Relaxed structures: Pd2Si

In Pd2Si, one Pd atom in 16 (4-fold site) was replaced by Cd or Au. All runs used one cell of 24 atoms, in which the atoms and the lattice relaxed.

Cd substituting for Pd (4-fold site) in Pd2Si (Pnma), 1 in 16, relaxed in r2SCAN:
24
Lattice="-6.4014 3.6863 0.0093 6.4014 3.6863 -0.0093 0.0113 3.6863 -7.3836" pbc="T T T"
Pd -2.299 6.425 -6.869
Pd 4.103 6.477 -6.878
Si 1.627 6.295 -6.379
Si -4.774 6.607 -6.37
Pd -0.117 8.294 -6.259
Pd -0.216 4.608 -6.182
Pd 3.013 4.608 -4.887
Pd -3.411 4.608 -4.847
Si -1.615 6.437 -4.601
Si 4.786 6.465 -4.61
Pd 0.843 2.734 -4.209
Pd 0.843 6.481 -4.209
Pd -0.912 8.294 -3.177
Pd -0.918 4.608 -3.132
Si 1.539 4.608 -2.935
Si -4.82 4.608 -2.763
Pd 3.343 6.418 -2.563
Pd -3.059 6.484 -2.554
Pd 0.252 2.774 -1.143
Pd 0.252 6.442 -1.143
Si -1.581 4.608 -0.888
Si 4.973 4.608 -0.926
Pd -4.033 4.608 -0.555
Cd 2.317 4.608 -0.522

Cd substituting for Pd (4-fold site) in Pd2Si (Pnma), 1 in 16, relaxed in PBEsol:
24
Lattice="-6.3591 3.6553 0.0118 6.3591 3.6553 -0.0118 0.0142 3.6553 -7.3536" pbc="T T T"
Pd -2.28 6.372 -6.85
Pd 4.079 6.421 -6.862
Si 1.615 6.248 -6.347
Si -4.744 6.546 -6.335
Pd -0.131 8.224 -6.219
Pd -0.224 4.569 -6.148
Pd 2.997 4.569 -4.868
Pd -3.397 4.569 -4.84
Si -1.6 6.383 -4.596
Si 4.76 6.41 -4.608
Pd 0.848 2.711 -4.183
Pd 0.848 6.427 -4.183
Pd -0.907 8.224 -3.173
Pd -0.91 4.569 -3.134
Si 1.539 4.569 -2.903
Si -4.784 4.569 -2.741
Pd -3.017 6.426 -2.524
Pd 3.342 6.368 -2.536
Pd 0.251 2.757 -1.148
Pd 0.251 6.381 -1.148
Si -1.578 4.569 -0.903
Si 4.935 4.569 -0.937
Pd -4.019 4.569 -0.543
Cd 2.298 4.569 -0.512

Au substituting for Pd (4-fold site) in Pd2Si (Pnma), 1 in 16, relaxed in r2SCAN:
24
Lattice="-6.4379 3.641 0.0085 6.4379 3.641 -0.0085 0.0102 3.641 -7.351" pbc="T T T"
Pd -2.318 6.362 -6.822
Pd 4.12 6.381 -6.831
Si 1.637 6.322 -6.401
Si -4.801 6.422 -6.392
Pd -0.188 4.551 -6.182
Pd -0.194 8.192 -6.193
Pd -3.406 4.551 -4.814
Pd 3.026 4.551 -4.847
Si -1.588 6.368 -4.59
Si 4.85 6.375 -4.599
Pd 0.882 2.714 -4.197
Pd 0.882 6.389 -4.197
Pd -0.896 8.192 -3.152
Pd -0.887 4.551 -3.137
Si 1.581 4.551 -2.842
Si -4.843 4.551 -2.749
Pd -3.028 6.369 -2.539
Pd 3.41 6.374 -2.547
Pd 0.19 2.725 -1.127
Pd 0.19 6.377 -1.127
Si -1.628 4.551 -0.912
Si 4.893 4.551 -0.919
Au 2.33 4.551 -0.561
Pd -4.095 4.551 -0.531

Au substituting for Pd (4-fold site) in Pd2Si (Pnma), 1 in 16, relaxed in PBEsol:
24
Lattice="-6.4013 3.6071 0.0083 6.4013 3.6071 -0.0083 0.0099 3.6071 -7.3287" pbc="T T T"
Pd -2.304 6.303 -6.809
Pd 4.098 6.321 -6.817
Si 1.626 6.262 -6.37
Si -4.776 6.363 -6.361
Pd -0.197 4.509 -6.158
Pd -0.199 8.116 -6.17
Pd -3.397 4.509 -4.808
Pd 3.004 4.509 -4.836
Si -1.58 6.309 -4.588
Si 4.821 6.316 -4.597
Pd 0.879 2.688 -4.178
Pd 0.879 6.33 -4.178
Pd -0.884 4.509 -3.136
Pd -0.894 8.116 -3.149
Si 1.573 4.509 -2.82
Si -4.816 4.509 -2.728
Pd -3.001 6.311 -2.52
Pd 3.4 6.313 -2.529
Pd 0.2 2.703 -1.135
Pd 0.2 6.314 -1.135
Si -1.619 4.509 -0.922
Si 4.864 4.509 -0.928
Au 2.314 4.509 -0.55
Pd -4.075 4.509 -0.523
